Relaxed structures: In3GaN4

Hydrostatic pressure was applied to In3GaN4. The atoms and the lattice relaxed at each pressure.

In3GaN4 (R-3m), relaxed in HSE06 (VASP):
{"group": "R-3m", "cell": {"a": 3.208, "c": 31.53}, "sites": [["Ga", "3b", 0, 0, 0.5], ["In", "3a", 0, 0, 0], ["In", "6c", 0, 0, 0.2473], ["N", "6c", 0, 0, 0.1298], ["N", "6c", 0, 0, 0.3763]]}

In3GaN4 (R-3m), at 2.5 GPa, relaxed in HSE06 (VASP):
{"group": "R-3m", "cell": {"a": 3.196, "c": 31.412}, "sites": [["Ga", "3b", 0, 0, 0.5], ["In", "3a", 0, 0, 0], ["In", "6c", 0, 0, 0.2473], ["N", "6c", 0, 0, 0.1299], ["N", "6c", 0, 0, 0.3764]]}

In3GaN4 (R-3m), at 2.5 GPa, relaxed in PBEsol (Quantum ESPRESSO):
{"group": "R-3m", "cell": {"a": 3.202, "c": 31.472}, "sites": [["Ga", "3b", 0, 0, 0.5], ["In", "3a", 0, 0, 0], ["In", "6c", 0, 0, 0.2472], ["N", "6c", 0, 0, 0.1301], ["N", "6c", 0, 0, 0.3764]]}

In3GaN4 (R-3m), at 2.5 GPa, relaxed in r2SCAN (VASP):
{"group": "R-3m", "cell": {"a": 3.208, "c": 31.524}, "sites": [["Ga", "3b", 0, 0, 0.5], ["In", "3a", 0, 0, 0], ["In", "6c", 0, 0, 0.2472], ["N", "6c", 0, 0, 0.13], ["N", "6c", 0, 0, 0.3764]]}

In3GaN4 (R-3m), at 5 GPa, relaxed in HSE06 (VASP):
{"group": "R-3m", "cell": {"a": 3.184, "c": 31.294}, "sites": [["Ga", "3b", 0, 0, 0.5], ["In", "3a", 0, 0, 0], ["In", "6c", 0, 0, 0.2472], ["N", "6c", 0, 0, 0.1299], ["N", "6c", 0, 0, 0.3764]]}

In3GaN4 (R-3m), at 5 GPa, relaxed in PBEsol (Quantum ESPRESSO):
{"group": "R-3m", "cell": {"a": 3.189, "c": 31.347}, "sites": [["Ga", "3b", 0, 0, 0.5], ["In", "3a", 0, 0, 0], ["In", "6c", 0, 0, 0.2472], ["N", "6c", 0, 0, 0.1302], ["N", "6c", 0, 0, 0.3764]]}

In3GaN4 (R-3m), at 5 GPa, relaxed in r2SCAN (VASP):
{"group": "R-3m", "cell": {"a": 3.195, "c": 31.403}, "sites": [["Ga", "3b", 0, 0, 0.5], ["In", "3a", 0, 0, 0], ["In", "6c", 0, 0, 0.2472], ["N", "6c", 0, 0, 0.13], ["N", "6c", 0, 0, 0.3764]]}

In3GaN4 (R-3m), at 7.5 GPa, relaxed in HSE06 (VASP):
{"group": "R-3m", "cell": {"a": 3.172, "c": 31.183}, "sites": [["Ga", "3b", 0, 0, 0.5], ["In", "3a", 0, 0, 0], ["In", "6c", 0, 0, 0.2472], ["N", "6c", 0, 0, 0.13], ["N", "6c", 0, 0, 0.3764]]}

In3GaN4 (R-3m), at 7.5 GPa, relaxed in PBEsol (Quantum ESPRESSO):
{"group": "R-3m", "cell": {"a": 3.176, "c": 31.23}, "sites": [["Ga", "3b", 0, 0, 0.5], ["In", "3a", 0, 0, 0], ["In", "6c", 0, 0, 0.2471], ["N", "6c", 0, 0, 0.1302], ["N", "6c", 0, 0, 0.3764]]}

In3GaN4 (R-3m), at 7.5 GPa, relaxed in r2SCAN (VASP):
{"group": "R-3m", "cell": {"a": 3.183, "c": 31.289}, "sites": [["Ga", "3b", 0, 0, 0.5], ["In", "3a", 0, 0, 0], ["In", "6c", 0, 0, 0.2472], ["N", "6c", 0, 0, 0.1301], ["N", "6c", 0, 0, 0.3764]]}
